Relaxed structures: Ni8GeSi3

One point defect at a time was put into Ni8GeSi3: Si vacancy (site 3 of 3); Ni vacancy (site 2 of 8); Ni vacancy (site 6 of 8). The perfect cell has 24 atoms. Its lattice was held, and the atoms relaxed.

Ni8GeSi3 (Pm), relaxed in PBEsol:
{"group": "Pm", "cell": {"a": 4.951, "b": 3.722, "c": 7.05, "beta": 90.25}, "sites": [["Ge", "1a", 0.2095, 0, 0.1133], ["Ni", "1a", 0.0391, 0, 0.7885], ["Ni", "1a", 0.1694, 0, 0.4442], ["Ni", "1a", 0.541, 0, 0.7063], ["Ni", "1a", 0.6786, 0, 0.0583], ["Ni", "1b", 0.3347, 0.5, 0.9335], ["Ni", "1b", 0.4587, 0.5, 0.2972], ["Ni", "1b", 0.8272, 0.5, 0.5618], ["Ni", "1b", 0.9502, 0.5, 0.2113], ["Si", "1a", 0.709, 0, 0.3875], ["Si", "1b", 0.2897, 0.5, 0.6122], ["Si", "1b", 0.7929, 0.5, 0.8859]]}

A neutral Si vacancy (site 3 of 3) in Ni8GeSi3 (Pm), 24-atom cell, relaxed in PBEsol:
23
Lattice="-4.9511 3.7217 0.0106 4.9511 3.7217 -0.0106 0.015 -3.7217 -7.0503" pbc="T T T"
Ni -1.621 -1.861 -6.587
Ni -2.137 1.861 -6.5
Si 1.076 1.861 -6.249
Ni -0.198 0.046 -5.538
Ni -0.198 3.675 -5.538
Ni -2.673 -0.12 -4.961
Ni 2.278 0.12 -4.972
Si -1.468 1.861 -4.37
Si 3.694 1.861 -4.35
Ni -3.938 1.861 -4.094
Ni 0.789 1.861 -3.949
Ni -0.803 0.002 -3.104
Ni -0.803 3.719 -3.104
Si 1.47 0.001 -2.743
Si 1.47 3.721 -2.743
Ni -2.206 1.861 -2.095
Ni 2.72 1.861 -2.092
Ni 0.308 5.583 -1.615
Ni 0.273 1.861 -1.475
Ge 3.939 3.649 -0.724
Ge -1.012 3.795 -0.714
Ni -3.383 3.699 -0.415
Ni 1.568 3.745 -0.425

A neutral Ni vacancy (site 2 of 8) in Ni8GeSi3 (Pm), 24-atom cell, relaxed in PBEsol:
23
Lattice="-4.9511 3.7217 0.0106 4.9511 3.7217 -0.0106 0.015 -3.7217 -7.0503" pbc="T T T"
Ni -1.693 -1.861 -6.587
Ni -1.595 1.861 -6.59
Si 0.996 1.861 -6.256
Si 1.069 -1.861 -6.239
Ni -0.192 -0.029 -5.567
Ni -0.192 3.751 -5.567
Ni 2.28 0.005 -4.956
Ni -2.671 -0.005 -4.946
Si -1.462 1.861 -4.296
Si 3.539 1.861 -4.326
Ni -4.061 1.861 -3.958
Ni 0.824 1.861 -3.946
Ni -0.83 0.005 -3.135
Ni -0.83 3.717 -3.135
Si 1.474 -0.034 -2.716
Si 1.474 3.755 -2.716
Ni 2.691 1.861 -2.108
Ni 0.239 1.861 -1.476
Ni 0.311 5.583 -1.532
Ge -1.056 3.705 -0.825
Ge 3.896 3.738 -0.836
Ni -3.358 3.736 -0.394
Ni 1.594 3.707 -0.404

A neutral Ni vacancy (site 6 of 8) in Ni8GeSi3 (Pm), 24-atom cell, relaxed in PBEsol:
23
Lattice="-4.9511 3.7217 0.0106 4.9511 3.7217 -0.0106 0.015 -3.7217 -7.0503" pbc="T T T"
Ni -1.635 -1.861 -6.591
Si 1.196 -1.861 -6.289
Si 1.037 1.861 -6.247
Ni -0.163 -0.018 -5.547
Ni -0.163 3.74 -5.547
Ni -2.644 -0.014 -4.995
Ni 2.307 0.014 -5.006
Si -1.443 1.861 -4.41
Si 3.576 1.861 -4.321
Ni -4.014 1.861 -3.996
Ni 0.813 1.861 -3.963
Ni -0.864 0.01 -3.108
Ni -0.864 3.712 -3.108
Si 1.433 0.008 -2.746
Si 1.433 3.714 -2.746
Ni -2.274 1.861 -2.083
Ni 2.666 1.861 -2.041
Ni 0.238 5.583 -1.566
Ni 0.207 1.861 -1.454
Ge 3.88 3.613 -0.712
Ge -1.071 3.83 -0.701
Ni -3.387 3.691 -0.419
Ni 1.564 3.752 -0.429
